Relaxed structures: TaMoN2

In TaMoN2, one Mo atom in 9 was replaced by Mn, Sn or W. All runs used one cell of 36 atoms, in which the atoms and the lattice relaxed.

Mn substituting for Mo in TaMoN2 (P-3m1), 1 in 9, spin-polarized, relaxed in PBEsol (VASP):
{"group": "R-3m", "cell": {"a": 8.613, "c": 17.119}, "sites": [["Mn", "3a", 0, 0, 0], ["Mo", "6c", 0, 0, 0.3319], ["Mo", "18f", 0, 0.3405, 0], ["N", "18h", 0.1075, 0.5537, 0.5862], ["N", "18h", 0.1097, 0.2193, 0.2492], ["N", "18h", 0.1111, 0.2222, 0.5843], ["Ta", "3b", 0, 0, 0.5], ["Ta", "6c", 0, 0, 0.1629], ["Ta", "18g", 0, 0.3337, 0.5]]}

Sn substituting for Mo in TaMoN2 (P-3m1), 1 in 9, relaxed in PBEsol (VASP):
{"group": "R-3m", "cell": {"a": 8.666, "c": 17.298}, "sites": [["Mo", "6c", 0, 0, 0.3321], ["Mo", "18f", 0, 0.347, 0], ["N", "18h", 0.1012, 0.5506, 0.5812], ["N", "18h", 0.1104, 0.2209, 0.2497], ["N", "18h", 0.1105, 0.221, 0.585], ["Sn", "3a", 0, 0, 0], ["Ta", "3b", 0, 0, 0.5], ["Ta", "6c", 0, 0, 0.1681], ["Ta", "18g", 0, 0.3304, 0.5]]}

W substituting for Mo in TaMoN2 (P-3m1), 1 in 9, relaxed in PBEsol (VASP):
{"group": "R-3m", "cell": {"a": 8.595, "c": 17.249}, "sites": [["Mo", "6c", 0, 0, 0.3336], ["Mo", "18f", 0, 0.3339, 0], ["N", "18h", 0.1103, 0.2206, 0.9178], ["N", "18h", 0.111, 0.5555, 0.9176], ["N", "18h", 0.1111, 0.2222, 0.5841], ["Ta", "3b", 0, 0, 0.5], ["Ta", "6c", 0, 0, 0.1673], ["Ta", "18g", 0, 0.3334, 0.5], ["W", "3a", 0, 0, 0]]}
